Relaxed structures: LaAl2Ge2

In LaAl2Ge2, every Al atom was replaced by Mg, Cd or Sn. Each began in the structure of LaAl2Ge2, and the atoms and the lattice relaxed within its symmetry.

LaAl2Ge2 (P-3m1), relaxed in PBE (SIESTA):
{"group": "P-3m1", "cell": {"a": 4.354, "c": 7.009}, "sites": [["Al", "2d", "1/3", "2/3", 0.6392], ["Ge", "2d", "1/3", "2/3", 0.2696], ["La", "1a", 0, 0, 0]]}

LaMg2Ge2 (P-3m1), relaxed in PBE (SIESTA):
{"group": "P-3m1", "cell": {"a": 4.519, "c": 7.236}, "sites": [["Ge", "2d", "1/3", "2/3", 0.2405], ["La", "1a", 0, 0, 0], ["Mg", "2d", "1/3", "2/3", 0.633]]}

LaCd2Ge2 (P-3m1), relaxed in PBE (SIESTA):
{"group": "P-3m1", "cell": {"a": 4.532, "c": 7.205}, "sites": [["Cd", "2d", "1/3", "2/3", 0.6375], ["Ge", "2d", "1/3", "2/3", 0.2384], ["La", "1a", 0, 0, 0]]}

LaSn2Ge2 (P-3m1), relaxed in PBEsol (VASP):
{"group": "P-3m1", "cell": {"a": 4.798, "c": 6.494}, "sites": [["Ge", "2d", "1/3", "2/3", 0.2472], ["La", "1a", 0, 0, 0], ["Sn", "2d", "1/3", "2/3", 0.6696]]}

LaSn2Ge2 (P-3m1), relaxed in PBE (SIESTA):
{"group": "P-3m1", "cell": {"a": 4.896, "c": 6.684}, "sites": [["Ge", "2d", "1/3", "2/3", 0.246], ["La", "1a", 0, 0, 0], ["Sn", "2d", "1/3", "2/3", 0.6665]]}

LaMg2Ge2 (P-3m1), held on the lattice of LaAl2Ge2, relaxed in PBEsol (VASP):
{"group": "P-3m1", "cell": {"a": 4.281, "c": 6.929}, "sites": [["Ge", "2d", "1/3", "2/3", 0.2407], ["La", "1a", 0, 0, 0], ["Mg", "2d", "1/3", "2/3", 0.6314]]}

LaMg2Ge2 (P-3m1), held on the lattice of LaAl2Ge2, relaxed in PBE (SIESTA):
{"group": "P-3m1", "cell": {"a": 4.353, "c": 7.011}, "sites": [["Ge", "2d", "1/3", "2/3", 0.2411], ["La", "1a", 0, 0, 0], ["Mg", "2d", "1/3", "2/3", 0.6317]]}
